Relaxed structures: BaZrSe3

In BaZrSe3, every Se atom was replaced by S or Te. Each began in the structure of BaZrSe3, and the atoms and the lattice relaxed within its symmetry.

BaZrS3 (P63/mmc), held on the lattice of BaZrSe3, relaxed in PBE (VASP):
{"group": "P6_3/mmc", "cell": {"a": 7.236, "c": 6.433}, "sites": [["Ba", "2d", "1/3", "2/3", 0.75], ["S", "6h", 0.1623, 0.3247, 0.25], ["Zr", "2a", 0, 0, 0]]}
